Magnetic moments of Dy3Cr3B (Fdd2)

The starting structure is that of Mo3Ni3C (Fd-3m), with Ni replaced by Dy, Mo replaced by Cr, and C replaced by B.

Method
VASP relaxed the atoms and the lattice in PBE, with PBE PAW potentials (B, Cr_pv, Dy_3), a 520 eV cutoff, Gaussian smearing of 0.1 eV and 4×4×4 k-points along the computed cell's own vectors. The spins are collinear and spin–orbit coupling is left out, so no moment has an orbital part. An atom's moment is the part within a sphere round it, so the atoms' moments needn't add up to the cell's. In a test, a search of spin orders like the one below ended with antiparallel spins for three in four known antiferromagnets, and with parallel ones for seven in eight ferromagnets.

Computing times, on virtual CPUs of a shared server
Method | k-points | Work | Runs | Total CPU time
PBE (VASP) | 4×4×4 | 1 cell of 28 atoms, relaxed | 31 | 60 h
A total includes any relaxation, mostly from another method's geometry, and further runs for band edges, spin states, other properties or references, whose cells and meshes can differ.

A machine-learned potential finds that the relaxed structure, once disturbed, distorts and gains about 575 meV per atom or more. The 4f electrons of Dy are frozen in the core, as in Dy³⁺, so no computed moment includes theirs. By Hund's rules the free ion has 10 μB, from spin and orbit together, and a crystal's field can lower that. The PBE formation energy is against the pure elements, each relaxed by the same method, and has no fitted corrections. In a test on known compounds, such values lay typically 0.05 eV per atom from measured enthalpies, and over 0.18 in one case of ten.

Results
Net spin moment of the 28-atom cell, without the 4f electrons of Dy: PBE gives 0.00 μB
Formation energy: PBE gives 0.431 eV/atom
Volume: PBE gives 18.73 Å³ per atom

In PBE the state given has no atom with a moment of 0.1 μB or more, and no gap or one of under 0.1 eV. Its spins started with sizes of 3 μB on Cr. The crystal was first relaxed from a start with parallel spins, and two other patterns of signs were then tried at that geometry. The lower lay 44 meV per atom of Cr below the first state, so it was relaxed in its turn and is the one given. The first had parallel spins, with a net moment of 15.75 μB for this cell. An order that wasn't tried may lie lower. The relaxation kept the symmetry of the atoms and their starting spins. Any distortions of under 0.02 Å were then averaged out. The crystal started in the space group Fd-3m and ended in Fdd2. That change may belong to this one state at 0 K, and need not be seen in a sample.

As the formation energy is positive, the crystal is unstable against its elements in this method.

Structure
The crystal is orthorhombic (Fdd2). Its 28-atom cell in JSON:
{"lattice_angstrom": [[0.0, 6.8193, 5.5665], [6.9076, 0.0, 5.5665], [6.9076, 6.8193, 0.0]], "species": ["B", "B", "B", "B", "Cr", "Cr", "Cr", "Cr", "Cr", "Cr", "Cr", "Cr", "Cr", "Cr", "Cr", "Cr", "Dy", "Dy", "Dy", "Dy", "Dy", "Dy", "Dy", "Dy", "Dy", "Dy", "Dy", "Dy"], "fractional": [[0.1291, 0.6281, 0.0324], [0.0395, 0.2176, 0.6219], [0.6281, 0.1291, 0.2105], [0.2176, 0.0395, 0.1209], [0.1242, 0.3055, 0.1454], [0.4061, 0.4061, 0.0939], [0.8251, 0.1046, 0.9445], [0.1458, 0.428, 0.3017], [0.1046, 0.8251, 0.1258], [0.1561, 0.1561, 0.8439], [0.428, 0.1458, 0.1246], [0.8435, 0.8435, 0.1565], [0.0935, 0.0935, 0.4065], [0.3055, 0.1242, 0.4249], [0.1254, 0.9483, 0.822], [0.9483, 0.1254, 0.1042], [0.4768, 0.7978, 0.2813], [0.6216, 0.123, 0.7921], [0.806, 0.9687, 0.4522], [0.7694, 0.4511, 0.81], [0.123, 0.6216, 0.4633], [0.2806, 0.44, 0.7989], [0.9687, 0.806, 0.7732], [0.44, 0.2806, 0.4806], [0.4579, 0.7867, 0.6284], [0.4511, 0.7694, 0.9694], [0.7978, 0.4768, 0.444], [0.7867, 0.4579, 0.127]]}

Spin moments in μB, without the 4f electrons of Dy, in the same order of atoms:
PBE: 0.00 0.00 0.00 0.00 0.00 0.00 0.00 0.00 0.00 0.00 0.00 0.00 0.00 0.00 0.00 0.00 0.00 0.00 0.00 0.00 0.00 0.00 0.00 0.00 0.00 0.00 0.00 0.00